Computed properties of Mg5S3Te2 (Immm)

This crystal was modelled from Pb5S3Se2 (Immm; itself made from PbS by substitution) by replacing Pb by Mg, then replacing Se by Te.

Method
HSE06: hybrid DFT (our DFT code), gave the structure
r2SCAN: meta-GGA DFT (our DFT code), relaxed for itself
PET-OMat-S: machine-learned potential, relaxed for itself

Computing times, on virtual CPUs of a shared AMD EPYC server
Method | k-points | One run
HSE06 (our DFT code) | 7×7×7 | 46 s on 8 CPUs
r2SCAN (our DFT code) | 7×7×7 | 92 s on 1 CPU
TASK (VASP) | 7×7×7 | not given
MS2 (VASP) | 7×7×7 | not given
CAM-B3LYP (VASP) | 4×4×4 | not given
PET-OMat-S | n/a | under 1 s on 1 CPU
One run is the wall time to compute the 10-atom cell from scratch, at fixed geometry with those k-points, plus any analysis of its bands, orbitals and charges, which differs between methods.

Spin-orbit coupling is left out of the properties listed below, though the crystal holds Te. The formation energy's elemental references include the S8 molecule.

Structure
data_Mg5S3Te2
_symmetry_space_group_name_H-M 'Immm'
_symmetry_Int_Tables_number 71
_cell_length_a 3.854
_cell_length_b 5.533
_cell_length_c 19.594
_cell_angle_alpha 90
_cell_angle_beta 90
_cell_angle_gamma 90
loop_
_atom_site_label
_atom_site_fract_x
_atom_site_fract_y
_atom_site_fract_z
S1 0 0.5 0.0905
S2 0.5 0 0
Te1 0.5 0 0.199
Mg1 0 0 0.09
Mg2 0 0 0.5
Mg3 0 0 0.3193

Properties
Property | Method and value
Band gap (eV) | HSE06 gives 0.97, r2SCAN gives 0.84
Formation energy (eV/atom) | HSE06 gives −1.275, r2SCAN gives −1.339, PET-OMat-S gives −1.119
Volume per atom (Å³) | HSE06 gives 20.89, r2SCAN gives 21.05, PET-OMat-S gives 21.34
Bulk modulus (GPa) | PET-OMat-S gives 58

In HSE06 the gap is direct. CAM-B3LYP typically makes a semiconductor's gap 2.5 eV too wide. The hybrid CAM-B3LYP in the program VASP disagrees on the band gap, giving 3.78 eV. TASK in the program VASP disagrees on the band gap, giving 2.03 eV. Local-orbital optB88-vdW in the program CP2K has no result, as it failed a test of convergence.

Stability
At 0 K, PBEsol in our DFT code finds no imaginary vibration at the zone centre.